Crystal record: Ti8Fe7Al15 (Imm2)

The starting structure is that of Ti8Rh7Al15 (Imm2), with Rh replaced by Fe.

Method
VASP relaxed the atoms and the lattice in PBE, with PBE PAW potentials (Al, Ti_pv, Fe_pv), a 520 eV cutoff, Gaussian smearing of 0.1 eV and 4×4×4 k-points along the computed cell's own vectors. The spins are collinear and spin–orbit coupling is left out, so no moment has an orbital part. An atom's moment is the part within a sphere round it, so the atoms' moments needn't add up to the cell's. In a test, such moments on V to Ni lay typically 0.2 to 0.4 μB from measured ordered moments. In a test, a search of spin orders like the one below ended with antiparallel spins for three in four known antiferromagnets, and with parallel ones for seven in eight ferromagnets.

Computing times, on virtual CPUs of a shared Intel Xeon server
Method | k-points | Work | Runs | Total CPU time
PBE (VASP) | 4×4×4 | 1 cell of 30 atoms, relaxed | 6 | 14 h
A total includes any relaxation, mostly from another method's geometry, and further runs for band edges, spin states, other properties or references, whose cells and meshes can differ.

The PBE formation energy is against the pure elements, each relaxed by the same method, and has no fitted corrections. In a test on known compounds, such values lay typically 0.05 eV per atom from measured enthalpies, and over 0.18 in one case of ten. It doesn't show whether the crystal is stable against other compounds.

Structure
The crystal is orthorhombic (Imm2). Its 30-atom cell in JSON:
{"lattice_angstrom": [[-4.2098, 4.232, 5.9797], [4.2098, -4.232, 5.9797], [4.2098, 4.232, -5.9797]], "species": ["Al", "Al", "Al", "Al", "Al", "Al", "Al", "Al", "Al", "Al", "Al", "Al", "Al", "Al", "Al", "Ti", "Ti", "Ti", "Ti", "Ti", "Ti", "Ti", "Ti", "Fe", "Fe", "Fe", "Fe", "Fe", "Fe", "Fe"], "fractional": [[0.0036, 0.5036, 0.5], [0.8403, 0.6566, 0.8163], [0.8403, 0.024, 0.1837], [0.4656, 0.6546, 0.8109], [0.8437, 0.6546, 0.1891], [0.1579, 0.3448, 0.1869], [0.1579, 0.9711, 0.8131], [0.5305, 0.3446, 0.186], [0.1586, 0.3446, 0.814], [0.1384, 0.878, 0.2604], [0.6177, 0.878, 0.7396], [0.381, 0.1238, 0.7428], [0.381, 0.6382, 0.2572], [0.8622, 0.1226, 0.7396], [0.383, 0.1226, 0.2604], [0.7827, 0.7215, 0.5097], [0.2118, 0.7215, 0.9388], [0.7841, 0.2841, 0.5], [0.2118, 0.2731, 0.4903], [0.7827, 0.2731, 0.0612], [0.2224, 0.7224, 0.5], [0.6197, 0.8787, 0.259], [0.6197, 0.3607, 0.741], [0.5018, 0.0002, 0.0015], [0.9987, 0.0002, 0.4985], [0.5017, 0.5017, 0.0], [0.9987, 0.5002, 0.9985], [0.5018, 0.5002, 0.5015], [0.9994, 0.9994, 0.0], [0.5013, 0.0013, 0.5]]}

Spin moments in μB, in the same order of atoms:
PBE: 0.00 0.00 0.00 0.00 0.00 0.00 0.00 0.00 0.00 0.00 0.00 0.00 0.00 0.00 0.00 0.02 0.02 0.03 0.02 0.02 0.00 −0.05 −0.05 0.54 0.54 −0.15 0.54 0.54 −1.06 −0.08

Results
Property | Method and value
Net spin moment of the 30-atom cell | PBE gives 0.91 μB
Formation energy | PBE gives −0.442 eV/atom
Volume | PBE gives 14.20 Å³ per atom

In PBE the state given has antiparallel spins that don't cancel, and no gap or one of under 0.1 eV. Its spins started with sizes of 3 μB on Fe. The crystal was first relaxed from a start with parallel spins, and two other patterns of signs were then tried at that geometry. The lower lay 3 meV per atom of Fe below the first state, so it was relaxed in its turn and is the one given. The first had no atom with a moment of 0.1 μB or more, with a net moment of 0.05 μB for this cell. So small a difference leaves the true order open. The relaxation kept the symmetry of the atoms and their starting spins. Any distortions of under 0.02 Å were then averaged out.